Relaxed structures: Ti2CoAl3

Hydrostatic pressure was applied to Ti2CoAl3. The atoms and the lattice relaxed at each pressure.

Ti2CoAl3 (P4mm), relaxed in r2SCAN (VASP):
{"group": "P4mm", "cell": {"a": 2.911, "c": 10.294}, "sites": [["Al", "1a", 0, 0, 0.6938], ["Al", "1b", 0.5, 0.5, 0.1254], ["Al", "1b", 0.5, 0.5, 0.8652], ["Co", "1a", 0, 0, 0.9861], ["Ti", "1a", 0, 0, 0.3136], ["Ti", "1b", 0.5, 0.5, 0.5159]]}

Ti2CoAl3 (P4mm), relaxed in WC (SIESTA):
{"group": "P4mm", "cell": {"a": 2.893, "c": 10.443}, "sites": [["Al", "1a", 0, 0, 0.6901], ["Al", "1b", 0.5, 0.5, 0.1275], ["Al", "1b", 0.5, 0.5, 0.8662], ["Co", "1a", 0, 0, 0.9885], ["Ti", "1a", 0, 0, 0.316], ["Ti", "1b", 0.5, 0.5, 0.5117]]}

Ti2CoAl3 (P4mm), at 2.5 GPa, relaxed in PBEsol (VASP):
{"group": "P4mm", "cell": {"a": 2.873, "c": 10.274}, "sites": [["Al", "1a", 0, 0, 0.6902], ["Al", "1b", 0.5, 0.5, 0.1276], ["Al", "1b", 0.5, 0.5, 0.8657], ["Co", "1a", 0, 0, 0.9883], ["Ti", "1a", 0, 0, 0.315], ["Ti", "1b", 0.5, 0.5, 0.5133]]}

Ti2CoAl3 (P4mm), at 2.5 GPa, relaxed in r2SCAN (VASP):
{"group": "P4mm", "cell": {"a": 2.894, "c": 10.224}, "sites": [["Al", "1a", 0, 0, 0.6937], ["Al", "1b", 0.5, 0.5, 0.1258], ["Al", "1b", 0.5, 0.5, 0.8645], ["Co", "1a", 0, 0, 0.9863], ["Ti", "1a", 0, 0, 0.3138], ["Ti", "1b", 0.5, 0.5, 0.5159]]}

Ti2CoAl3 (P4mm), at 2.5 GPa, relaxed in WC (SIESTA):
{"group": "P4mm", "cell": {"a": 2.883, "c": 10.317}, "sites": [["Al", "1a", 0, 0, 0.6905], ["Al", "1b", 0.5, 0.5, 0.1278], ["Al", "1b", 0.5, 0.5, 0.8652], ["Co", "1a", 0, 0, 0.9882], ["Ti", "1a", 0, 0, 0.3159], ["Ti", "1b", 0.5, 0.5, 0.5124]]}

Ti2CoAl3 (P4mm), at 5 GPa, relaxed in PBEsol (VASP):
{"group": "P4mm", "cell": {"a": 2.859, "c": 10.197}, "sites": [["Al", "1a", 0, 0, 0.6903], ["Al", "1b", 0.5, 0.5, 0.1279], ["Al", "1b", 0.5, 0.5, 0.865], ["Co", "1a", 0, 0, 0.9883], ["Ti", "1a", 0, 0, 0.315], ["Ti", "1b", 0.5, 0.5, 0.5134]]}

Ti2CoAl3 (P4mm), at 5 GPa, relaxed in r2SCAN (VASP):
{"group": "P4mm", "cell": {"a": 2.879, "c": 10.159}, "sites": [["Al", "1a", 0, 0, 0.6936], ["Al", "1b", 0.5, 0.5, 0.1261], ["Al", "1b", 0.5, 0.5, 0.864], ["Co", "1a", 0, 0, 0.9864], ["Ti", "1a", 0, 0, 0.3139], ["Ti", "1b", 0.5, 0.5, 0.516]]}

Ti2CoAl3 (P4mm), at 5 GPa, relaxed in WC (SIESTA):
{"group": "P4mm", "cell": {"a": 2.87, "c": 10.234}, "sites": [["Al", "1a", 0, 0, 0.6906], ["Al", "1b", 0.5, 0.5, 0.1282], ["Al", "1b", 0.5, 0.5, 0.8644], ["Co", "1a", 0, 0, 0.9882], ["Ti", "1a", 0, 0, 0.3159], ["Ti", "1b", 0.5, 0.5, 0.5127]]}

Ti2CoAl3 (P4mm), at 7.5 GPa, relaxed in PBEsol (VASP):
{"group": "P4mm", "cell": {"a": 2.846, "c": 10.127}, "sites": [["Al", "1a", 0, 0, 0.6903], ["Al", "1b", 0.5, 0.5, 0.1283], ["Al", "1b", 0.5, 0.5, 0.8644], ["Co", "1a", 0, 0, 0.9883], ["Ti", "1a", 0, 0, 0.3151], ["Ti", "1b", 0.5, 0.5, 0.5136]]}

Ti2CoAl3 (P4mm), at 7.5 GPa, relaxed in r2SCAN (VASP):
{"group": "P4mm", "cell": {"a": 2.864, "c": 10.099}, "sites": [["Al", "1a", 0, 0, 0.6935], ["Al", "1b", 0.5, 0.5, 0.1265], ["Al", "1b", 0.5, 0.5, 0.8635], ["Co", "1a", 0, 0, 0.9866], ["Ti", "1a", 0, 0, 0.314], ["Ti", "1b", 0.5, 0.5, 0.516]]}

Ti2CoAl3 (P4mm), at 7.5 GPa, relaxed in WC (SIESTA):
{"group": "P4mm", "cell": {"a": 2.857, "c": 10.16}, "sites": [["Al", "1a", 0, 0, 0.6906], ["Al", "1b", 0.5, 0.5, 0.1285], ["Al", "1b", 0.5, 0.5, 0.8638], ["Co", "1a", 0, 0, 0.9881], ["Ti", "1a", 0, 0, 0.316], ["Ti", "1b", 0.5, 0.5, 0.513]]}
